Relaxed structures: CsRbZn2P2

In CsRbZn2P2, one Cs atom in 4 was replaced by K or Ba. All runs used one cell of 24 atoms, in which the atoms and the lattice relaxed.

CsRbZn2P2 (P-3m1), relaxed in LDA (SIESTA):
{"group": "P-3m1", "cell": {"a": 4.044, "c": 10.801}, "sites": [["Cs", "1a", 0, 0, 0], ["P", "2d", "1/3", "2/3", 0.7418], ["Rb", "1b", 0, 0, 0.5], ["Zn", "2d", "1/3", "2/3", 0.2587]]}

K substituting for Cs in CsRbZn2P2 (P-3m1), 1 in 4, relaxed in r2SCAN (our DFT code):
{"group": "P-3m1", "cell": {"a": 8.172, "c": 11.129}, "sites": [["Cs", "3e", 0, 0.5, 0], ["K", "1a", 0, 0, 0], ["P", "2d", "1/3", "2/3", 0.2609], ["P", "6i", 0.1659, 0.3319, 0.7456], ["Rb", "1b", 0, 0, 0.5], ["Rb", "3f", 0, 0.5, 0.5], ["Zn", "2d", "1/3", "2/3", 0.7443], ["Zn", "6i", 0.1665, 0.333, 0.2563]]}

K substituting for Cs in CsRbZn2P2 (P-3m1), 1 in 4, relaxed in PBEsol (our DFT code):
{"group": "P-3m1", "cell": {"a": 8.124, "c": 10.943}, "sites": [["Cs", "3e", 0, 0.5, 0], ["K", "1a", 0, 0, 0], ["P", "2d", "1/3", "2/3", 0.2597], ["P", "6i", 0.166, 0.332, 0.7462], ["Rb", "1b", 0, 0, 0.5], ["Rb", "3f", 0, 0.5, 0.5], ["Zn", "2d", "1/3", "2/3", 0.7451], ["Zn", "6i", 0.1665, 0.333, 0.2555]]}

K substituting for Cs in CsRbZn2P2 (P-3m1), 1 in 4, relaxed in vdW-DF3-opt2 (Quantum ESPRESSO):
{"group": "P-3m1", "cell": {"a": 8.181, "c": 10.907}, "sites": [["Cs", "3e", 0, 0.5, 0], ["K", "1a", 0, 0, 0], ["P", "2d", "1/3", "2/3", 0.2608], ["P", "6i", 0.1659, 0.3318, 0.7459], ["Rb", "1b", 0, 0, 0.5], ["Rb", "3f", 0, 0.5, 0.5], ["Zn", "2d", "1/3", "2/3", 0.7443], ["Zn", "6i", 0.1665, 0.333, 0.2562]]}

K substituting for Cs in CsRbZn2P2 (P-3m1), 1 in 4, relaxed in LDA (SIESTA):
{"group": "P-3m1", "cell": {"a": 8.087, "c": 10.668}, "sites": [["Cs", "3e", 0, 0.5, 0], ["K", "1a", 0, 0, 0], ["P", "2d", "1/3", "2/3", 0.2606], ["P", "6i", 0.1659, 0.3318, 0.7464], ["Rb", "1b", 0, 0, 0.5], ["Rb", "3f", 0, 0.5, 0.5], ["Zn", "2d", "1/3", "2/3", 0.745], ["Zn", "6i", 0.1665, 0.333, 0.2555]]}

Ba substituting for Cs in CsRbZn2P2 (P-3m1), 1 in 4, spin-polarized, relaxed in r2SCAN (our DFT code):
{"group": "P-3m1", "cell": {"a": 8.181, "c": 11.035}, "sites": [["Ba", "1a", 0, 0, 0], ["Cs", "3e", 0, 0.5, 0], ["P", "2d", "1/3", "2/3", 0.2642], ["P", "6i", 0.1651, 0.3303, 0.751], ["Rb", "1b", 0, 0, 0.5], ["Rb", "3f", 0, 0.5, 0.5], ["Zn", "2d", "1/3", "2/3", 0.751], ["Zn", "6i", 0.1676, 0.3351, 0.2536]]}

Ba substituting for Cs in CsRbZn2P2 (P-3m1), 1 in 4, spin-polarized, relaxed in PBEsol (our DFT code):
{"group": "P-3m1", "cell": {"a": 8.129, "c": 10.839}, "sites": [["Ba", "1a", 0, 0, 0], ["Cs", "3e", 0, 0.5, 0], ["P", "2d", "1/3", "2/3", 0.2639], ["P", "6i", 0.1651, 0.3303, 0.7526], ["Rb", "1b", 0, 0, 0.5], ["Rb", "3f", 0, 0.5, 0.5], ["Zn", "2d", "1/3", "2/3", 0.7523], ["Zn", "6i", 0.1675, 0.3351, 0.2525]]}

Ba substituting for Cs in CsRbZn2P2 (P-3m1), 1 in 4, spin-polarized, relaxed in LDA (SIESTA):
{"group": "P-3m1", "cell": {"a": 8.092, "c": 10.59}, "sites": [["Ba", "1a", 0, 0, 0], ["Cs", "3e", 0, 0.5, 0], ["P", "2d", "1/3", "2/3", 0.2646], ["P", "6i", 0.1651, 0.3303, 0.7519], ["Rb", "1b", 0, 0, 0.5], ["Rb", "3f", 0, 0.5, 0.5], ["Zn", "2d", "1/3", "2/3", 0.752], ["Zn", "6i", 0.1676, 0.3352, 0.2529]]}
